Relaxed structures: KMgF3

Biaxial strain was applied to KMgF3 in the (001) plane. Positive strain is tensile. The atoms and the rest of the lattice relaxed, so that the only stress is the imposed one.

KMgF3 (Pm-3m), +1.2% biaxial strain in the (001) plane, relaxed in PBE (VASP):
{"group": "P4/mmm", "cell": {"a": 4.094, "c": 4.016}, "sites": [["F", "1b", 0, 0, 0.5], ["F", "2f", 0, 0.5, 0], ["K", "1d", 0.5, 0.5, 0.5], ["Mg", "1a", 0, 0, 0]]}

KMgF3 (Pm-3m), +2.4% biaxial strain in the (001) plane, relaxed in PBE (VASP):
{"group": "P4/mmm", "cell": {"a": 4.143, "c": 3.989}, "sites": [["F", "1b", 0, 0, 0.5], ["F", "2f", 0, 0.5, 0], ["K", "1d", 0.5, 0.5, 0.5], ["Mg", "1a", 0, 0, 0]]}

KMgF3 (Pm-3m), +3.6% biaxial strain in the (001) plane, relaxed in PBE (VASP):
{"group": "P4/mmm", "cell": {"a": 4.192, "c": 3.963}, "sites": [["F", "1b", 0, 0, 0.5], ["F", "2f", 0, 0.5, 0], ["K", "1d", 0.5, 0.5, 0.5], ["Mg", "1a", 0, 0, 0]]}

KMgF3 (Pm-3m), +3.6% biaxial strain in the (001) plane, relaxed in PBEsol+D3(BJ) (Quantum ESPRESSO):
{"group": "P4/mmm", "cell": {"a": 4.092, "c": 3.882}, "sites": [["F", "1b", 0, 0, 0.5], ["F", "2f", 0, 0.5, 0], ["K", "1d", 0.5, 0.5, 0.5], ["Mg", "1a", 0, 0, 0]]}

KMgF3 (Pm-3m), +3.6% biaxial strain in the (001) plane, other dimensions held, relaxed in PBE (VASP):
{"group": "P4/mmm", "cell": {"a": 4.192, "c": 4.046}, "sites": [["F", "1b", 0, 0, 0.5], ["F", "2f", 0, 0.5, 0], ["K", "1d", 0.5, 0.5, 0.5], ["Mg", "1a", 0, 0, 0]]}
